Computed properties of Te2AsPS (C2/m)

Te2AsPS was modelled from Te2As2S (R-3m) by replacing 50% of the As by P in an ordered pattern.

How was it computed?
We optimised the atoms and lattice with plane-wave rVV10 in our DFT code, keeping the symmetry. For comparison we relaxed it with the hybrid HSE06+D3(BJ) (our DFT code).

Computing times, on virtual CPUs of a shared AMD EPYC server
Method | k-points | One run
rVV10 (our DFT code) | 6×4×6 | 63 s on 1 CPU
SCAN+rVV10 (VASP) | 6×4×6 | not given
r2SCAN+D3(BJ) (our DFT code) | 6×4×6 | 57 s on 1 CPU
DD-r2SCANH (VASP) | 4×2×4 | not given
HSE06+D3(BJ) (our DFT code) | 4×3×4 | 77 s on 2 CPUs
HSE06+D3(BJ) (VASP) | 4×3×4 | not given
One run is the wall time to compute the 10-atom cell from scratch, at fixed geometry with those k-points, plus any analysis of its bands, orbitals and charges, which differs between methods. One run of DD-r2SCANH (VASP) leaves out the run for its permittivity. Semilocal runs correct the energies, forces and stresses of HSE06+D3(BJ) (our DFT code) and HSE06+D3(BJ) (VASP) for a coarse k-mesh, and a single run's time leaves them out.

A machine-learned potential finds that this structure, once disturbed, distorts and gains at least 7 meV per atom. Spin-orbit coupling is left out of the properties listed below, though the crystal holds Te. The formation energy's elemental references include orthorhombic P and the S8 molecule. HSE06+D3(BJ) (our DFT code): In tests on layered crystals, this functional made a layer's own lattice about 1% too small, and put the layers about 3% too close. The HSE06+D3(BJ) k-mesh is coarse, which can put its gap about 0.1 eV off. The geometry comes from the rVV10 functional, which tends to make lattice constants too large, by up to about 3%.

Where are the atoms?
The crystal is monoclinic (C2/m). Its primitive cell in extended XYZ format, in Å:
10
Lattice="1.9569 -3.3894 0 5.8986 3.4055 0.0031 -1.9577 1.1293 9.6591" pbc="T T T"
S 0 0 0
S 3.928 0.008 0.002
P 3.898 2.25 1.617
P 2 -1.105 8.045
As 1.967 -1.124 1.528
As 3.931 2.27 8.134
Te 0.062 0.036 6.477
Te 3.884 -0.017 6.459
Te 5.836 1.11 3.185
Te 2.014 1.163 3.203

What does the calculation predict?
Property | Method and value
Band gap (eV) | rVV10 gives 0.40, HSE06+D3(BJ) gives 0.80
Formation energy (eV/atom) | rVV10 gives 0.014, HSE06+D3(BJ) gives 0.023
Volume per atom (Å³) | rVV10 gives 25.75, HSE06+D3(BJ) gives 22.61
Bulk modulus (GPa) | rVV10 gives 38

In rVV10 the gap is nearly direct in this ordered cell; the valence edge is mainly Te p and S p.

What is known of its stability?
At 0 K, rVV10 finds it unstable, with imaginary vibration at the zone centre (down to 88i cm⁻¹), though local-orbital LDA in the program CP2K finds no imaginary vibration at the zone centre.